Crystal record: HfTiZr2S2Se6 (Pm)

This crystal was modelled from HfZrSSe3 (Pm; itself made from HfSe2 by substitution) by making a 1 + 1 superlattice of Hf and Ti (100) planes (on the ordered crystal's own axes).

r2SCAN+D3(BJ): meta-GGA DFT (VASP), gave the structure
HSE06+D3(BJ): hybrid DFT (VASP), at the r2SCAN+D3(BJ) geometry

Computing times, on virtual CPUs of a shared Intel Xeon server
Method | k-points | One run
r2SCAN+D3(BJ) (VASP) | 7×4×2 | 5.7 min on 2 CPUs
LAK (VASP) | 7×4×2 | 9.9 min on 2 CPUs
OFR2 (VASP) | 7×4×2 | 5.1 min on 2 CPUs
r2SCAN0 (VASP) | 4×2×1 | 3.8 min on 8 CPUs
HSE06+D3(BJ) (VASP) | 4×2×1 | 4.6 min on 8 CPUs
One run is the wall time to compute the 12-atom cell from scratch, at fixed geometry with those k-points, plus any analysis of its bands, orbitals and charges, which differs between methods.

The formation energy's elemental references include the S8 molecule. Optical values are for the mean permittivity over polarisations, from direct transitions, broadened by 0.1 eV or more, and lack excitons, local fields and phonons. They have a k-mesh of their own (10×6×4), which can leave them a few per cent off. For HSE06+D3(BJ) they come from the transitions of r2SCAN+D3(BJ), all moved by the difference between the direct gaps, which can jump by a few tenths of an eV where that gap changes its k-point or its bands. The onset of absorption is not the band gap. In tests on known crystals, it was typically 23% too low in PBEsol and 8% too low in r2SCAN, but 9% too high with the hybrid HSE06. A review of the runs doubts the onset of strong absorption (10 per μm) from r2SCAN0 (VASP), as the result may have an error that comes from the set-up or the analysis.

Property | Method and value
Band gap (eV) | r2SCAN+D3(BJ) gives 0.44, HSE06+D3(BJ) gives 0.88
Formation energy (eV/atom) | r2SCAN+D3(BJ) gives −1.566
Volume per atom (Å³) | r2SCAN+D3(BJ) gives 23.89
Onset of strong absorption (10 per μm), in eV | r2SCAN+D3(BJ) gives 1.51, HSE06+D3(BJ) gives 1.83

In r2SCAN+D3(BJ) the gap is direct in this ordered cell; the valence edge is mainly Se p. r2SCAN0 typically makes a semiconductor's gap 0.7 eV too wide. The hybrid r2SCAN0 in the program VASP disagrees on the band gap, giving 1.76 eV. LDA in the program GPAW disagrees on the band gap, giving 0.00 eV.

At 0 K, the machine-learned potential SevenNet-0+D3(BJ) finds no imaginary vibration in a supercell of 48 atoms.

data_HfTiZr2S2Se6
_symmetry_space_group_name_H-M 'Pm'
_symmetry_Int_Tables_number 6
_cell_length_a 6.386
_cell_length_b 3.694
_cell_length_c 12.15
_cell_angle_alpha 90
_cell_angle_beta 90.27
_cell_angle_gamma 90
loop_
_atom_site_label
_atom_site_fract_x
_atom_site_fract_y
_atom_site_fract_z
S1 0.8173 0.5 0.8834
S2 0.8293 0.5 0.3813
Se1 0.6663 0 0.6301
Se2 0.656 0 0.1234
Se3 0.3456 0 0.874
Se4 0.3373 0 0.3682
Se5 0.171 0.5 0.629
Se6 0.1774 0.5 0.1237
Zr1 0.9952 0 0.993
Zr2 0.9992 0 0.496
Ti1 0.5009 0.5 0.999
Hf1 0.5044 0.5 0.4988